Relaxed structures: Sr2ZrTiO6

Films of Sr2ZrTiO6 with (100) faces were cut to different thicknesses. Each has the bulk's composition, and bare surfaces. The in-plane lattice was held at the bulk's, and all atoms relaxed.

Sr2ZrTiO6 (I4/m), relaxed in LDA:
{"group": "I4/m", "cell": {"a": 5.552, "c": 8.016}, "sites": [["O", "4e", 0, 0, 0.2428], ["O", "8h", 0.193, 0.2912, 0], ["Sr", "4d", 0, 0.5, 0.25], ["Ti", "2a", 0, 0, 0], ["Zr", "2b", 0, 0, 0.5]]}

The (100) surface of Sr2ZrTiO6 (I4/m), 5.6 Å film, relaxed in LDA:
20
Lattice="8.0161 0 0 0 5.5524 0 0 0 18.0951" pbc="T T F"
O 0 4.333 6.683
O 4.008 1.395 6.8
Sr 2.013 0.06 7.348
Sr 6.003 0.06 7.348
Zr 0 2.999 8.049
Ti 4.008 2.601 8.069
O 2.053 2.764 8.137
O 5.963 2.764 8.137
O 4.008 4.529 8.213
O 0 0.951 8.344
O 4.008 1.825 9.751
O 0 3.799 9.883
O 1.955 0.012 9.958
O 6.062 0.012 9.958
Ti 0 0.175 10.026
Zr 4.008 5.33 10.046
Sr 1.995 2.717 10.747
Sr 6.021 2.717 10.747
O 0 1.382 11.295
O 4.008 3.996 11.413

The (100) surface of Sr2ZrTiO6 (I4/m), 8.3 Å film, relaxed in LDA:
30
Lattice="8.0161 0 0 0 5.5524 0 0 0 20.8713" pbc="T T F"
O 0 4.639 6.673
O 4.008 1.228 6.755
Sr 2.019 0.065 7.649
Sr 5.998 0.065 7.649
O 2.058 2.818 7.728
O 5.958 2.818 7.728
Zr 0 3.004 7.666
Ti 4.008 2.622 7.811
O 4.008 4.511 8.634
O 0 1.105 8.817
O 4.008 1.781 9.418
O 0 3.925 9.393
Ti 0 0 10.436
O 1.949 0 10.436
Zr 4.008 0 10.436
O 6.067 0 10.436
Sr 1.933 2.776 10.436
Sr 6.083 2.776 10.436
O 0 1.627 11.478
O 4.008 3.772 11.454
O 0 4.448 12.054
O 4.008 1.041 12.237
O 2.058 2.735 13.143
O 5.958 2.735 13.143
Ti 4.008 2.93 13.061
Zr 0 2.548 13.205
Sr 2.019 5.487 13.223
Sr 5.998 5.487 13.223
O 4.008 4.325 14.116
O 0 0.914 14.198

The (100) surface of Sr2ZrTiO6 (I4/m), 11.1 Å film, relaxed in LDA:
40
Lattice="8.0161 0 0 0 5.5524 0 0 0 23.6475" pbc="T T F"
O 4.008 1.23 6.73
O 0 4.661 6.691
Sr 2.026 0.085 7.625
Sr 5.99 0.085 7.625
O 2.055 2.811 7.741
O 5.961 2.811 7.741
Zr 0 3.042 7.709
Ti 4.008 2.607 7.811
O 4.008 4.5 8.605
O 0 1.107 8.798
O 4.008 1.76 9.405
O 0 3.93 9.44
O 1.948 0.019 10.419
O 6.068 0.019 10.419
Ti 0 0.11 10.393
Zr 4.008 5.469 10.403
Sr 1.977 2.781 10.482
Sr 6.039 2.781 10.482
O 0 1.631 11.523
O 4.008 3.841 11.586
O 4.008 1.146 12.124
O 0 4.487 12.061
O 2.06 2.758 13.229
O 5.956 2.758 13.229
Zr 0 2.859 13.245
Sr 2.031 5.547 13.165
Sr 5.985 5.547 13.165
Ti 4.008 2.667 13.254
O 0 1.016 14.243
O 4.008 4.398 14.207
O 4.008 1.669 14.849
O 0 3.829 15.042
Ti 0 0.169 15.837
Zr 4.008 5.287 15.938
O 1.953 5.518 15.906
O 6.063 5.518 15.906
Sr 1.982 2.691 16.023
Sr 6.034 2.691 16.023
O 0 1.546 16.917
O 4.008 3.668 16.957
